Computed properties of ScB2C (Pmma)

ScB2C was modelled from UB2C (Pmma) by replacing U by Sc.

Method
Structure relaxed by PBEsol in our DFT code. Relaxed separately: the machine-learned potential PET-OMat-S and r2SCAN (VASP).

Computing times, on virtual CPUs of a shared Intel Xeon server
Method | k-points | One run
PBEsol (our DFT code) | 6×11×9 | 50 s on 1 CPU
r2SCAN (VASP) | 6×11×9 | not given
mBEEF (VASP) | 6×11×9 | not given
HSE06 (our DFT code) | 5×9×7 | 2.6 min on 8 CPUs
HISS (our DFT code) | 5×9×7 | 3.5 min on 8 CPUs
PET-OMat-S | n/a | under 1 s on 1 CPU
One run is the wall time to compute the 8-atom cell from scratch, at fixed geometry with those k-points, plus any analysis of its bands, orbitals and charges, which differs between methods.

The formation energy's elemental references include diamond-cubic C. The density of states is a broadened average over interpolated bands, and can be 20% or more from the value at the Fermi level itself.

Structure
data_ScB2C
_symmetry_space_group_name_H-M 'Pmma'
_symmetry_Int_Tables_number 51
_cell_length_a 5.866
_cell_length_b 3.178
_cell_length_c 4.077
_cell_angle_alpha 90
_cell_angle_beta 90
_cell_angle_gamma 90
loop_
_atom_site_label
_atom_site_fract_x
_atom_site_fract_y
_atom_site_fract_z
B1 0.5983 0.5 0.1639
C1 0 0.5 0.5
Sc1 0.25 0 0.3052

Properties
Property | PBEsol | PET-OMat-S | r2SCAN
Formation energy (eV/atom) | −0.473 | −0.470 | −0.536
Volume per atom (Å³) | 9.50 | 9.75 | 9.77
Bulk modulus (GPa) | n/a | 171 | n/a
Density of states at E_F (states/eV per atom) | 0.26 | n/a | 0.25

It has no band gap in PBEsol, and the states at the Fermi level are mainly B p, Sc d and C p. It has none in HSE06 or HISS either.

Stability
At 0 K, PET-OMat-S finds no imaginary vibration in a supercell of 32 atoms.